Relaxed structures: AlNbO4

One point defect at a time was put into AlNbO4: Al vacancy; Nb vacancy; Al-on-Nb antisite. The perfect cell has 24 atoms. Its lattice was held, and the atoms relaxed.

AlNbO4 (F-43m), relaxed in r2SCAN:
{"group": "F-43m", "cell": {"a": 8.273}, "sites": [["Al", "4a", 0, 0, 0], ["Nb", "4c", 0.25, 0.25, 0.25], ["O", "16e", 0.1219, 0.1219, 0.1219]]}

A neutral Al vacancy in AlNbO4 (F-43m), 24-atom cell, spin-polarized, relaxed in r2SCAN:
{"group": "P-43m", "cell": {"a": 8.273}, "sites": [["Al", "3c", 0, 0.5, 0.5], ["Nb", "4e", 0.2486, 0.2486, 0.2486], ["O", "4e", 0.1199, 0.1199, 0.1199], ["O", "12i", 0.1183, 0.3764, 0.3764]]}

A neutral Al vacancy in AlNbO4 (F-43m), 24-atom cell, spin-polarized, relaxed in PBEsol:
{"group": "P-43m", "cell": {"a": 8.282}, "sites": [["Al", "3c", 0, 0.5, 0.5], ["Nb", "4e", 0.2486, 0.2486, 0.2486], ["O", "4e", 0.1215, 0.1215, 0.1215], ["O", "12i", 0.118, 0.3762, 0.3762]]}

A neutral Nb vacancy in AlNbO4 (F-43m), 24-atom cell, spin-polarized, relaxed in r2SCAN:
{"group": "P-43m", "cell": {"a": 8.273}, "sites": [["Al", "4e", 0.2494, 0.2494, 0.7506], ["Nb", "3c", 0, 0.5, 0.5], ["O", "4e", 0.1237, 0.1237, 0.8763], ["O", "12i", 0.1275, 0.3714, 0.6286]]}

A neutral Nb vacancy in AlNbO4 (F-43m), 24-atom cell, spin-polarized, relaxed in PBEsol:
{"group": "P-43m", "cell": {"a": 8.282}, "sites": [["Al", "4e", 0.2477, 0.2477, 0.7523], ["Nb", "3c", 0, 0.5, 0.5], ["O", "4e", 0.1217, 0.1217, 0.8783], ["O", "12i", 0.127, 0.3713, 0.6287]]}

A neutral Al-on-Nb antisite in AlNbO4 (F-43m), 24-atom cell, spin-polarized, relaxed in r2SCAN:
{"group": "P-43m", "cell": {"a": 8.273}, "sites": [["Al", "1a", 0, 0, 0], ["Al", "4e", 0.2449, 0.2449, 0.7551], ["Nb", "3c", 0, 0.5, 0.5], ["O", "4e", 0.1222, 0.1222, 0.8778], ["O", "12i", 0.1264, 0.3702, 0.6298]]}

A neutral Al-on-Nb antisite in AlNbO4 (F-43m), 24-atom cell, spin-polarized, relaxed in PBEsol:
{"group": "P-43m", "cell": {"a": 8.282}, "sites": [["Al", "1a", 0, 0, 0], ["Al", "4e", 0.2448, 0.2448, 0.7552], ["Nb", "3c", 0, 0.5, 0.5], ["O", "4e", 0.1223, 0.1223, 0.8777], ["O", "12i", 0.1264, 0.3706, 0.6294]]}
